Relaxed structures: Pt3TeS4Se

One point defect at a time was put into a sheet of Pt3TeS4Se: S vacancy (site 2 of 2); Se-on-S antisite (site 2 of 2); Te-on-Se antisite. The perfect cell has 36 atoms. Its lattice was held, and the atoms relaxed.

A sheet of Pt3TeS4Se, relaxed in HSE06:
36
Lattice="-12.547 0 0 6.2735 -10.866 0 0 0 15.7314" pbc="T T F"
S -4.141 -10.836 6.517
S 2.132 -10.836 6.517
S -1.093 -9.035 6.517
S 5.181 -9.035 6.517
S -4.176 -7.295 6.517
S 2.097 -7.295 6.517
S -7.278 -5.402 6.517
S -1.005 -5.402 6.517
S -4.229 -3.602 6.517
S 2.044 -3.602 6.517
S -7.313 -1.862 6.517
S -1.04 -1.862 6.517
Pt -5.265 -9.078 7.721
Pt 1.008 -9.078 7.721
Pt -8.366 -7.2 7.721
Pt -2.092 -7.2 7.721
Pt -5.19 -5.454 7.721
Pt 1.084 -5.454 7.721
Pt -8.402 -3.645 7.721
Pt -2.128 -3.645 7.721
Pt -11.502 -1.767 7.721
Pt -5.229 -1.767 7.721
Pt -8.326 -0.021 7.721
Pt -2.053 -0.021 7.721
S -3.137 -5.433 8.892
S 3.137 -5.433 8.892
S -6.274 0 8.892
S 0 0 8.892
Se -6.274 -7.244 9.044
Se 0 -7.244 9.044
Se -9.41 -1.811 9.044
Se -3.137 -1.811 9.044
Te -3.137 -9.055 9.23
Te 3.137 -9.055 9.23
Te -6.274 -3.622 9.23
Te 0 -3.622 9.23

A sheet of Pt3TeS4Se, relaxed in r2SCAN+rVV10:
36
Lattice="-12.5319 0 0 6.266 -10.8529 0 0 0 15.7314" pbc="T T F"
S -4.138 -10.823 6.495
S 2.128 -10.823 6.495
S -1.09 -9.025 6.495
S 5.176 -9.025 6.495
S -4.172 -7.284 6.495
S 2.094 -7.284 6.495
S -7.271 -5.397 6.495
S -1.005 -5.397 6.495
S -4.223 -3.598 6.495
S 2.043 -3.598 6.495
S -7.305 -1.858 6.495
S -1.039 -1.858 6.495
Pt -5.258 -9.067 7.721
Pt 1.008 -9.067 7.721
Pt -8.356 -7.193 7.721
Pt -2.09 -7.193 7.721
Pt -5.184 -5.446 7.721
Pt 1.082 -5.446 7.721
Pt -8.39 -3.64 7.721
Pt -2.125 -3.64 7.721
Pt -11.489 -1.767 7.721
Pt -5.223 -1.767 7.721
Pt -8.317 -0.02 7.721
Pt -2.051 -0.02 7.721
S -3.133 -5.426 8.911
S 3.133 -5.426 8.911
S -6.266 0 8.911
S 0 0 8.911
Se -6.266 -7.235 9.064
Se 0 -7.235 9.064
Se -9.399 -1.809 9.064
Se -3.133 -1.809 9.064
Te -3.133 -9.044 9.255
Te 3.133 -9.044 9.255
Te -6.266 -3.618 9.255
Te 0 -3.618 9.255

A neutral S vacancy (site 2 of 2) in a sheet of Pt3TeS4Se, 36-atom cell, relaxed in HSE06:
35
Lattice="-12.547 0 0 6.2735 -10.866 0 0 0 15.7314" pbc="T T F"
S -4.158 -10.835 6.495
S 2.148 -10.826 6.541
S 5.189 -9.05 6.495
S -1.081 -9.029 6.538
S -4.176 -7.314 6.541
S 2.087 -7.288 6.538
S -7.283 -5.395 6.53
S -1.006 -5.415 6.538
S -4.234 -3.61 6.53
S 2.028 -3.593 6.541
S -7.304 -1.862 6.53
S -1.03 -1.848 6.495
Pt -5.306 -9.14 7.664
Pt 1.03 -9.083 7.745
Pt -8.363 -7.208 7.711
Pt -2.107 -7.217 7.745
Pt -5.193 -5.476 7.734
Pt 1.077 -5.433 7.745
Pt -8.42 -3.631 7.734
Pt -2.123 -3.639 7.711
Pt -5.208 -1.759 7.734
Pt -11.536 -1.701 7.664
Pt -8.334 -0.019 7.711
Pt -1.978 -0.025 7.664
S -9.408 -5.434 8.904
S -3.137 -5.43 8.904
S -6.276 -0.001 8.904
Se -6.28 -7.306 9.035
Se -9.461 -1.774 9.035
Se -3.079 -1.786 9.035
Se 0 -7.244 9.052
Te -3.203 -9.099 9.224
Te 3.208 -9.091 9.224
Te -6.274 -3.622 9.216
Te -0.005 -3.543 9.224

A neutral S vacancy (site 2 of 2) in a sheet of Pt3TeS4Se, 36-atom cell, relaxed in PBEsol:
35
Lattice="-12.5652 0 0 6.2826 -10.8818 0 0 0 15.7314" pbc="T T F"
S -4.165 -10.851 6.498
S 5.197 -9.063 6.498
S -1.082 -9.042 6.548
S 2.089 -7.298 6.548
S -7.293 -5.404 6.541
S -1.007 -5.423 6.548
S -4.239 -3.614 6.541
S -7.316 -1.864 6.541
S -1.033 -1.85 6.498
S 2.147 -10.844 6.552
S -4.182 -7.319 6.552
S 2.035 -3.6 6.552
Pt -5.319 -9.164 7.654
Pt 1.033 -9.099 7.744
Pt -8.376 -7.218 7.707
Pt -2.114 -7.227 7.744
Pt -5.199 -5.487 7.735
Pt 1.08 -5.438 7.744
Pt -8.435 -3.636 7.735
Pt -2.126 -3.645 7.707
Pt -5.214 -1.759 7.735
Pt -11.559 -1.694 7.654
Pt -8.346 -0.019 7.707
Pt -1.97 -0.024 7.654
S -3.141 -5.439 8.895
S 3.143 -5.442 8.895
S -6.285 -0.001 8.895
Se -6.288 -7.326 9.027
Se 0 -7.255 9.047
Se -9.484 -1.773 9.027
Se -3.076 -1.782 9.027
Te -3.216 -9.114 9.222
Te 3.218 -9.11 9.222
Te -6.283 -3.627 9.22
Te -0.002 -3.54 9.222

A neutral S vacancy (site 2 of 2) in a sheet of Pt3TeS4Se, 36-atom cell, relaxed in r2SCAN:
35
Lattice="-12.5975 0 0 6.2987 -10.9097 0 0 0 15.7314" pbc="T T F"
S -4.185 -10.879 6.492
S 2.143 -10.871 6.523
S -1.09 -9.067 6.523
S 5.215 -9.094 6.492
S -4.187 -7.331 6.523
S 2.099 -7.32 6.523
S -7.311 -5.422 6.514
S -1.009 -5.432 6.523
S -4.246 -3.621 6.514
S 2.044 -3.618 6.523
S -7.339 -1.867 6.514
S -1.03 -1.846 6.492
Pt -5.324 -9.173 7.667
Pt 1.034 -9.121 7.743
Pt -8.397 -7.24 7.714
Pt -2.117 -7.244 7.743
Pt -5.212 -5.495 7.733
Pt 1.084 -5.454 7.743
Pt -2.129 -3.652 7.714
Pt -8.452 -3.649 7.733
Pt -5.232 -1.766 7.733
Pt -11.581 -1.713 7.667
Pt -8.37 -0.018 7.714
Pt -1.991 -0.024 7.667
S -9.446 -5.457 8.914
S -3.149 -5.452 8.914
S -6.301 -0.001 8.914
Se -6.303 -7.331 9.047
Se -9.496 -1.786 9.047
Se -3.097 -1.793 9.047
Se 0 -7.273 9.062
Te -3.214 -9.131 9.242
Te 3.216 -9.127 9.242
Te -6.299 -3.637 9.233
Te -0.002 -3.561 9.242

A neutral S vacancy (site 2 of 2) in a sheet of Pt3TeS4Se, 36-atom cell, relaxed in r2SCAN+rVV10:
35
Lattice="-12.5319 0 0 6.266 -10.8529 0 0 0 15.7314" pbc="T T F"
S -4.158 -10.823 6.479
S 2.138 -10.814 6.519
S -1.081 -9.02 6.516
S 5.186 -9.043 6.479
S -4.169 -7.298 6.519
S 2.086 -7.279 6.516
S -7.275 -5.392 6.508
S -1.005 -5.407 6.516
S -4.225 -3.604 6.508
S 2.03 -3.594 6.519
S -7.298 -1.857 6.508
S -1.028 -1.841 6.479
Pt -5.3 -9.134 7.666
Pt 1.031 -9.073 7.745
Pt -8.354 -7.2 7.713
Pt -2.107 -7.209 7.745
Pt -5.186 -5.469 7.734
Pt 1.076 -5.423 7.745
Pt -8.409 -3.627 7.734
Pt -2.119 -3.634 7.713
Pt -5.202 -1.757 7.734
Pt -11.526 -1.696 7.666
Pt -8.325 -0.018 7.713
Pt -1.972 -0.023 7.666
S -9.397 -5.427 8.924
S -3.134 -5.425 8.924
S -6.267 -0.001 8.924
Se -6.271 -7.298 9.055
Se 0 -7.235 9.071
Se -9.451 -1.773 9.055
Se -3.076 -1.782 9.055
Te -3.201 -9.088 9.249
Te 3.204 -9.081 9.249
Te -6.266 -3.618 9.241
Te -0.004 -3.537 9.249

A neutral Se-on-S antisite (site 2 of 2) in a sheet of Pt3TeS4Se, 36-atom cell, relaxed in HSE06:
36
Lattice="-12.547 0 0 6.2735 -10.866 0 0 0 15.7314" pbc="T T F"
S -4.158 -10.835 6.548
S 2.123 -10.836 6.496
S -1.101 -9.038 6.5
S 5.189 -9.049 6.548
S -4.173 -7.286 6.496
S 2.104 -7.3 6.5
S -7.277 -5.41 6.501
S -1.003 -5.394 6.5
S -4.223 -3.597 6.501
S 2.05 -3.609 6.496
S -7.321 -1.859 6.501
S -1.031 -1.848 6.548
Pt -5.252 -9.051 7.743
Pt 1.002 -9.077 7.702
Pt -8.365 -7.202 7.72
Pt -2.089 -7.195 7.702
Pt 1.087 -5.46 7.702
Pt -5.187 -5.448 7.704
Pt -8.398 -3.65 7.704
Pt -2.128 -3.643 7.72
Pt -11.486 -1.792 7.743
Pt -5.236 -1.768 7.704
Pt -8.328 -0.021 7.72
Pt -2.082 -0.023 7.743
S -3.137 -5.434 8.878
S 3.136 -5.432 8.878
S -6.272 0 8.878
Se -6.272 -7.218 9.045
Se 0 -7.244 9.026
Se -9.388 -1.825 9.045
Se -3.16 -1.823 9.045
Se 0 0 9.07
Te -3.113 -9.04 9.231
Te 3.112 -9.042 9.231
Te 0.001 -3.65 9.231
Te -6.274 -3.622 9.216

A neutral Se-on-S antisite (site 2 of 2) in a sheet of Pt3TeS4Se, 36-atom cell, relaxed in PBEsol:
36
Lattice="-12.5652 0 0 6.2826 -10.8818 0 0 0 15.7314" pbc="T T F"
S 2.128 -10.853 6.502
S -1.102 -9.051 6.507
S -4.181 -7.298 6.502
S 2.107 -7.31 6.507
S -7.288 -5.42 6.507
S -1.005 -5.402 6.507
S -4.228 -3.601 6.507
S 2.052 -3.612 6.502
S -7.332 -1.861 6.507
S -4.166 -10.852 6.557
S 5.199 -9.063 6.557
S -1.033 -1.848 6.557
Pt -5.26 -9.064 7.742
Pt 1.003 -9.092 7.698
Pt -8.377 -7.212 7.717
Pt -2.092 -7.205 7.698
Pt -5.193 -5.456 7.7
Pt 1.089 -5.467 7.698
Pt -8.411 -3.656 7.7
Pt -2.131 -3.649 7.717
Pt -11.503 -1.794 7.742
Pt -5.244 -1.77 7.7
Pt -8.339 -0.021 7.717
Pt -2.085 -0.023 7.742
S -3.142 -5.442 8.866
S 3.14 -5.44 8.866
S -6.281 0 8.866
Se 0 -7.255 9.02
Se -6.282 -7.227 9.04
Se -9.4 -1.828 9.04
Se -3.166 -1.827 9.04
Se 0 0 9.068
Te -3.116 -9.053 9.233
Te 3.116 -9.054 9.233
Te 0.001 -3.657 9.233
Te -6.283 -3.627 9.216

A neutral Se-on-S antisite (site 2 of 2) in a sheet of Pt3TeS4Se, 36-atom cell, relaxed in r2SCAN:
36
Lattice="-12.5975 0 0 6.2987 -10.9097 0 0 0 15.7314" pbc="T T F"
S -4.176 -10.88 6.534
S 2.132 -10.881 6.482
S -1.104 -9.075 6.486
S 5.211 -9.086 6.534
S -4.19 -7.316 6.482
S 2.113 -7.328 6.486
S -7.307 -5.433 6.487
S -1.009 -5.416 6.486
S -4.239 -3.612 6.487
S 2.058 -3.623 6.482
S -7.35 -1.865 6.487
S -1.035 -1.853 6.534
Pt -5.272 -9.088 7.745
Pt 1.008 -9.114 7.703
Pt -8.399 -7.232 7.721
Pt -2.098 -7.225 7.703
Pt -5.209 -5.469 7.705
Pt 1.09 -5.48 7.703
Pt -8.43 -3.665 7.705
Pt -2.135 -3.658 7.721
Pt -11.533 -1.8 7.745
Pt -5.257 -1.777 7.705
Pt -8.362 -0.02 7.721
Pt -2.091 -0.022 7.745
S -3.15 -5.456 8.888
S 3.149 -5.454 8.888
S -6.298 0 8.888
Se 0 -7.273 9.037
Se -6.297 -7.247 9.057
Se -9.426 -1.833 9.057
Se -3.173 -1.83 9.057
Se 0 0 9.083
Te -3.125 -9.076 9.248
Te 3.124 -9.078 9.248
Te 0.001 -3.666 9.248
Te -6.299 -3.637 9.233

A neutral Se-on-S antisite (site 2 of 2) in a sheet of Pt3TeS4Se, 36-atom cell, relaxed in r2SCAN+rVV10:
36
Lattice="-12.5319 0 0 6.266 -10.8529 0 0 0 15.7314" pbc="T T F"
S -4.155 -10.823 6.526
S 2.121 -10.824 6.474
S -1.098 -9.028 6.478
S 5.185 -9.039 6.526
S -4.169 -7.277 6.474
S 2.102 -7.29 6.478
S -7.27 -5.405 6.479
S -1.004 -5.388 6.478
S -4.217 -3.593 6.479
S 2.048 -3.604 6.474
S -7.312 -1.855 6.479
S -1.03 -1.843 6.526
Pt 1.002 -9.066 7.702
Pt -5.245 -9.041 7.744
Pt -8.355 -7.194 7.72
Pt -2.087 -7.188 7.702
Pt 1.085 -5.452 7.702
Pt -5.182 -5.44 7.705
Pt -8.386 -3.645 7.705
Pt -2.124 -3.638 7.72
Pt -11.473 -1.79 7.744
Pt -5.23 -1.767 7.705
Pt -8.319 -0.02 7.72
Pt -2.08 -0.022 7.744
S -3.133 -5.428 8.897
S 3.132 -5.425 8.897
S -6.265 0 8.897
Se 0 -7.235 9.046
Se -6.265 -7.209 9.066
Se -9.377 -1.823 9.066
Se -3.156 -1.821 9.066
Se 0 0 9.091
Te -6.266 -3.618 9.241
Te -3.109 -9.029 9.256
Te 3.107 -9.031 9.256
Te 0.001 -3.646 9.256

A neutral Te-on-Se antisite in a sheet of Pt3TeS4Se, 36-atom cell, relaxed in HSE06:
36
Lattice="-12.547 0 0 6.2735 -10.866 0 0 0 15.7314" pbc="T T F"
S -4.151 -10.839 6.498
S -1.085 -9.042 6.498
S 5.192 -9.019 6.485
S -4.174 -7.285 6.498
S 2.1 -7.306 6.496
S -7.27 -5.395 6.496
S -0.996 -5.42 6.485
S 2.033 -3.598 6.496
S -7.333 -1.86 6.485
S 2.143 -10.853 6.555
S -4.22 -3.584 6.555
S -1.06 -1.862 6.555
Pt 4.241 -10.861 7.75
Pt -5.259 -9.071 7.701
Pt 1.009 -9.079 7.719
Pt -8.362 -7.193 7.697
Pt -2.089 -7.209 7.701
Pt -5.189 -5.453 7.719
Pt 1.088 -5.461 7.697
Pt -2.116 -3.675 7.75
Pt -8.41 -3.645 7.697
Pt -11.503 -1.767 7.719
Pt -5.262 -1.762 7.75
Pt -8.336 -0.019 7.701
S -0.029 -10.851 8.893
S -6.246 -10.848 8.893
S -3.135 -5.466 8.893
S 3.137 -5.433 8.872
Se -6.275 -7.246 9.027
Se -0.001 -7.242 9.027
Se -9.408 -1.811 9.027
Te -3.137 -9.055 9.217
Te 3.138 -9.017 9.231
Te -6.307 -3.64 9.231
Te 0.032 -3.642 9.231
Te -3.137 -1.811 9.269

A neutral Te-on-Se antisite in a sheet of Pt3TeS4Se, 36-atom cell, relaxed in PBEsol:
36
Lattice="-12.5652 0 0 6.2826 -10.8818 0 0 0 15.7314" pbc="T T F"
S -4.156 -10.856 6.504
S -1.086 -9.053 6.504
S 5.199 -9.034 6.493
S -4.182 -7.295 6.504
S 2.102 -7.316 6.503
S -7.28 -5.404 6.503
S -0.999 -5.426 6.493
S 2.037 -3.603 6.503
S -7.341 -1.863 6.493
S 2.146 -10.87 6.563
S -4.224 -3.588 6.563
S -1.063 -1.865 6.563
Pt 4.248 -10.878 7.748
Pt -5.267 -9.085 7.698
Pt 1.01 -9.093 7.716
Pt -8.375 -7.203 7.695
Pt -2.093 -7.219 7.698
Pt -5.196 -5.461 7.716
Pt 1.091 -5.468 7.695
Pt -8.422 -3.651 7.695
Pt -2.121 -3.681 7.748
Pt -11.521 -1.769 7.716
Pt -5.269 -1.764 7.748
Pt -8.346 -0.019 7.698
S -6.255 -10.864 8.882
S -0.029 -10.866 8.882
S -3.14 -5.474 8.882
S 3.141 -5.441 8.86
Se -6.284 -7.257 9.021
Se -0.001 -7.252 9.021
Se -9.422 -1.814 9.021
Te -3.141 -9.068 9.217
Te 3.142 -9.031 9.233
Te -6.315 -3.646 9.233
Te 0.032 -3.646 9.233
Te -3.141 -1.814 9.272

A neutral Te-on-Se antisite in a sheet of Pt3TeS4Se, 36-atom cell, relaxed in r2SCAN:
36
Lattice="-12.5975 0 0 6.2987 -10.9097 0 0 0 15.7314" pbc="T T F"
S -4.168 -10.883 6.483
S 2.151 -10.898 6.543
S -1.089 -9.078 6.483
S 5.214 -9.057 6.471
S -4.191 -7.314 6.483
S 2.108 -7.335 6.48
S -7.3 -5.417 6.48
S -1.003 -5.441 6.471
S -4.235 -3.598 6.543
S 2.042 -3.613 6.48
S -7.361 -1.866 6.471
S -1.065 -1.868 6.543
Pt -5.279 -9.108 7.702
Pt 1.014 -9.115 7.719
Pt -8.396 -7.223 7.697
Pt -2.099 -7.239 7.702
Pt -5.211 -5.474 7.719
Pt 1.092 -5.482 7.697
Pt -8.443 -3.66 7.697
Pt -11.55 -1.776 7.719
Pt -8.369 -0.018 7.702
Pt 4.257 -10.905 7.754
Pt -2.124 -3.689 7.754
Pt -5.282 -1.771 7.754
S -6.271 -10.891 8.903
S -0.03 -10.894 8.903
S -3.148 -5.489 8.903
S 3.149 -5.455 8.879
Se -6.3 -7.275 9.038
Se -0.001 -7.271 9.038
Se -9.446 -1.819 9.038
Te -3.149 -9.091 9.234
Te 3.151 -9.051 9.248
Te -6.335 -3.656 9.248
Te 0.035 -3.658 9.248
Te -3.149 -1.818 9.287

A neutral Te-on-Se antisite in a sheet of Pt3TeS4Se, 36-atom cell, relaxed in r2SCAN+rVV10:
36
Lattice="-12.5319 0 0 6.266 -10.8529 0 0 0 15.7314" pbc="T T F"
S -4.147 -10.827 6.475
S 2.139 -10.842 6.535
S -1.082 -9.031 6.475
S 5.187 -9.011 6.463
S -4.17 -7.275 6.475
S 2.097 -7.296 6.473
S -7.262 -5.389 6.473
S -0.998 -5.413 6.463
S -4.212 -3.579 6.535
S 2.032 -3.594 6.473
S -7.322 -1.856 6.463
S -1.06 -1.858 6.535
Pt -5.251 -9.06 7.702
Pt 1.009 -9.067 7.719
Pt -8.352 -7.186 7.696
Pt -2.088 -7.202 7.702
Pt 1.086 -5.453 7.696
Pt -5.184 -5.446 7.719
Pt -8.399 -3.64 7.696
Pt -11.49 -1.767 7.719
Pt -8.326 -0.018 7.702
Pt 4.234 -10.848 7.754
Pt -2.113 -3.669 7.754
Pt -5.254 -1.762 7.754
S -6.238 -10.835 8.912
S -0.03 -10.837 8.912
S -3.132 -5.46 8.912
S 3.133 -5.426 8.888
Se -6.268 -7.237 9.046
Se -0.001 -7.233 9.046
Se -9.396 -1.809 9.046
Te -3.133 -9.044 9.242
Te 3.134 -9.004 9.256
Te -6.302 -3.637 9.256
Te 0.035 -3.639 9.256
Te -3.133 -1.809 9.295
